Relaxed structures: Ba4Se3Te

In Ba4Se3Te, a fraction x of the Ba atoms was replaced by Sr. Every composition used one cell of 8 atoms with 4 of these sites, and the atoms and the lattice relaxed.

Ba4Se3Te (Pmmm), relaxed in PBEsol (Quantum ESPRESSO):
{"group": "Pmmm", "cell": {"a": 4.7, "b": 6.675, "c": 9.426}, "sites": [["Ba", "1a", 0, 0, 0], ["Ba", "1c", 0, 0, 0.5], ["Ba", "2t", 0.5, 0.5, 0.2624], ["Se", "1g", 0, 0.5, 0.5], ["Se", "2s", 0.5, 0, 0.2528], ["Te", "1e", 0, 0.5, 0]]}

Ba3SrSe3Te (Pmmm), relaxed in PBEsol (Quantum ESPRESSO):
{"group": "Pmmm", "cell": {"a": 4.656, "b": 6.56, "c": 9.322}, "sites": [["Ba", "1c", 0, 0, 0.5], ["Ba", "2t", 0.5, 0.5, 0.2598], ["Se", "1g", 0, 0.5, 0.5], ["Se", "2s", 0.5, 0, 0.243], ["Sr", "1a", 0, 0, 0], ["Te", "1e", 0, 0.5, 0]]}

Ba2Sr2Se3Te (Pmmm), relaxed in PBEsol (Quantum ESPRESSO):
{"group": "Pmmm", "cell": {"a": 4.606, "b": 6.477, "c": 9.236}, "sites": [["Ba", "2t", 0.5, 0.5, 0.2628], ["Se", "1g", 0, 0.5, 0.5], ["Se", "2s", 0.5, 0, 0.2536], ["Sr", "1a", 0, 0, 0], ["Sr", "1c", 0, 0, 0.5], ["Te", "1e", 0, 0.5, 0]]}

Ba2Sr2Se3Te (Pmmm), relaxed in LDA (SIESTA):
{"group": "Pmmm", "cell": {"a": 4.563, "b": 6.417, "c": 9.147}, "sites": [["Ba", "2t", 0.5, 0.5, 0.2626], ["Se", "1g", 0, 0.5, 0.5], ["Se", "2s", 0.5, 0, 0.253], ["Sr", "1a", 0, 0, 0], ["Sr", "1c", 0, 0, 0.5], ["Te", "1e", 0, 0.5, 0]]}

BaSr3Se3Te (Pmmm), relaxed in PBEsol (Quantum ESPRESSO):
{"group": "Pmmm", "cell": {"a": 4.511, "b": 6.418, "c": 9.037}, "sites": [["Ba", "1c", 0, 0, 0.5], ["Se", "1g", 0, 0.5, 0.5], ["Se", "2s", 0.5, 0, 0.2422], ["Sr", "1a", 0, 0, 0], ["Sr", "2t", 0.5, 0.5, 0.2597], ["Te", "1e", 0, 0.5, 0]]}

Sr4Se3Te (Pmmm), relaxed in PBEsol (Quantum ESPRESSO):
{"group": "Pmmm", "cell": {"a": 4.448, "b": 6.317, "c": 8.922}, "sites": [["Se", "1g", 0, 0.5, 0.5], ["Se", "2s", 0.5, 0, 0.2531], ["Sr", "1a", 0, 0, 0], ["Sr", "1c", 0, 0, 0.5], ["Sr", "2t", 0.5, 0.5, 0.2632], ["Te", "1e", 0, 0.5, 0]]}
